Relaxed structures: NaSr2Ta3O9

One point defect at a time was put into NaSr2Ta3O9: O vacancy (5-fold site); Ta vacancy (site 1 of 2). The perfect cell has 30 atoms. Its lattice was held, and the atoms relaxed.

NaSr2Ta3O9 (P-3m1), relaxed in r2SCAN:
{"group": "P-3m1", "cell": {"a": 5.663, "c": 6.933}, "sites": [["Na", "1a", 0, 0, 0], ["O", "3e", 0, 0.5, 0], ["O", "6i", 0.1683, 0.3365, 0.3365], ["Sr", "2d", "1/3", "2/3", 0.6726], ["Ta", "1b", 0, 0, 0.5], ["Ta", "2d", "1/3", "2/3", 0.1646]]}

NaSr2Ta3O9 (P-3m1), relaxed in r2SCAN+D3(BJ):
{"group": "P-3m1", "cell": {"a": 5.649, "c": 6.917}, "sites": [["Na", "1a", 0, 0, 0], ["O", "3e", 0, 0.5, 0], ["O", "6i", 0.1682, 0.3365, 0.3364], ["Sr", "2d", "1/3", "2/3", 0.6725], ["Ta", "1b", 0, 0, 0.5], ["Ta", "2d", "1/3", "2/3", 0.1646]]}

A neutral O vacancy (5-fold site) in NaSr2Ta3O9 (P-3m1), 30-atom cell, relaxed in r2SCAN:
29
Lattice="5.6629 0 0 -2.8314 4.9042 0 0 0 13.8661" pbc="T T T"
O -1.368 2.422 0.034
Na -2.818 4.897 0.036
O 0.05 4.878 0.034
Ta 2.86 1.618 1.151
O 1.44 0.812 2.348
Sr 0.041 3.246 2.263
O 2.848 3.251 2.348
O 4.248 0.817 2.376
Ta -2.782 4.876 3.51
O 0.038 1.629 4.64
Sr 2.838 1.631 4.628
O 1.44 4.057 4.64
Ta -0.051 3.299 5.765
O 2.727 0.049 6.851
Na 5.647 0.009 6.929
O 4.152 2.518 6.851
O 1.319 2.508 7.042
Ta 2.814 1.645 8.055
O 4.304 0.785 9.124
Sr -0.011 3.276 9.193
O 1.497 0.789 9.312
O 2.897 3.213 9.312
Ta 5.658 0.003 10.388
O -0.066 1.69 11.471
O 1.335 4.116 11.471
Sr 2.828 1.637 11.599
O -1.472 4.12 11.63
Ta -0.002 3.271 12.722
O 1.462 2.425 13.806

A neutral O vacancy (5-fold site) in NaSr2Ta3O9 (P-3m1), 30-atom cell, relaxed in PBEsol:
29
Lattice="5.6504 0 0 -2.8252 4.8934 0 0 0 13.8306" pbc="T T T"
O -1.358 2.413 0.041
Na -2.813 4.887 0.012
O 0.057 4.863 0.041
Ta 2.849 1.617 1.15
O 1.43 0.814 2.343
Sr 0.035 3.242 2.253
O 2.835 3.248 2.343
O 4.229 0.82 2.39
Ta -2.787 4.871 3.493
O 0.044 1.622 4.635
Sr 2.833 1.626 4.611
O 1.442 4.044 4.635
Ta -0.04 3.285 5.76
O 2.712 0.053 6.824
O 4.135 2.518 6.824
Na -2.824 4.893 6.896
O 1.308 2.507 7.037
Ta 2.813 1.638 8.037
O 4.305 0.777 9.084
Sr -0.01 3.268 9.18
O 1.506 0.781 9.297
O 2.902 3.198 9.297
Ta 5.647 0.002 10.359
O -0.076 1.693 11.432
O 1.321 4.113 11.432
Sr 2.823 1.632 11.569
O -1.479 4.116 11.616
Ta -0.004 3.265 12.689
O 1.465 2.416 13.759

A neutral O vacancy (5-fold site) in NaSr2Ta3O9 (P-3m1), 30-atom cell, relaxed in r2SCAN+D3(BJ):
29
Lattice="5.6492 0 0 -2.8246 4.8923 0 0 0 13.8331" pbc="T T T"
O -1.35 2.407 0.041
Na -2.808 4.883 0.049
O 0.065 4.858 0.041
Ta 2.861 1.61 1.149
O 1.437 0.81 2.338
Sr 0.052 3.232 2.259
O 2.841 3.243 2.338
O 4.241 0.813 2.381
Ta -2.763 4.857 3.511
O 0.047 1.62 4.638
Sr 2.833 1.626 4.611
O 1.446 4.042 4.638
Ta -0.063 3.298 5.741
O 2.702 0.06 6.823
O 4.124 2.523 6.823
Na 5.624 0.015 6.911
O 1.297 2.513 7.046
Ta 2.802 1.644 8.031
O 4.306 0.776 9.075
Sr -0.016 3.271 9.167
O 1.506 0.78 9.3
O 2.902 3.198 9.3
Ta 5.643 0.004 10.362
O -0.081 1.696 11.429
O 1.316 4.115 11.429
Sr 2.821 1.633 11.569
O -1.486 4.119 11.627
Ta -0.002 3.263 12.691
O 1.471 2.412 13.756

A neutral Ta vacancy (site 1 of 2) in NaSr2Ta3O9 (P-3m1), 30-atom cell, relaxed in r2SCAN:
{"group": "P-3m1", "cell": {"a": 5.663, "c": 13.866}, "sites": [["Na", "2c", 0, 0, 0.1983], ["O", "6i", 0.0015, 0.5007, 0.2606], ["O", "6i", 0.1702, 0.3405, 0.5765], ["O", "6i", 0.1744, 0.3488, 0.0898], ["Sr", "2d", "1/3", "2/3", 0.4139], ["Sr", "2d", "1/3", "2/3", 0.933], ["Ta", "1b", 0, 0, 0.5], ["Ta", "2d", "1/3", "2/3", 0.1634], ["Ta", "2d", "1/3", "2/3", 0.6704]]}

A neutral Ta vacancy (site 1 of 2) in NaSr2Ta3O9 (P-3m1), 30-atom cell, relaxed in PBEsol:
{"group": "P-3m1", "cell": {"a": 5.65, "c": 13.831}, "sites": [["Na", "2c", 0, 0, 0.1984], ["O", "6i", 0.0029, 0.5014, 0.2606], ["O", "6i", 0.1705, 0.341, 0.5765], ["O", "6i", 0.1739, 0.3479, 0.0887], ["Sr", "2d", "1/3", "2/3", 0.4137], ["Sr", "2d", "1/3", "2/3", 0.934], ["Ta", "1b", 0, 0, 0.5], ["Ta", "2d", "1/3", "2/3", 0.163], ["Ta", "2d", "1/3", "2/3", 0.6704]]}

A neutral Ta vacancy (site 1 of 2) in NaSr2Ta3O9 (P-3m1), 30-atom cell, relaxed in r2SCAN+D3(BJ):
{"group": "P-3m1", "cell": {"a": 5.649, "c": 13.833}, "sites": [["Na", "2c", 0, 0, 0.1988], ["O", "6i", 0.0019, 0.5009, 0.2603], ["O", "6i", 0.1703, 0.3406, 0.5767], ["O", "6i", 0.1739, 0.3478, 0.0893], ["Sr", "2d", "1/3", "2/3", 0.4138], ["Sr", "2d", "1/3", "2/3", 0.9325], ["Ta", "1b", 0, 0, 0.5], ["Ta", "2d", "1/3", "2/3", 0.1628], ["Ta", "2d", "1/3", "2/3", 0.6706]]}
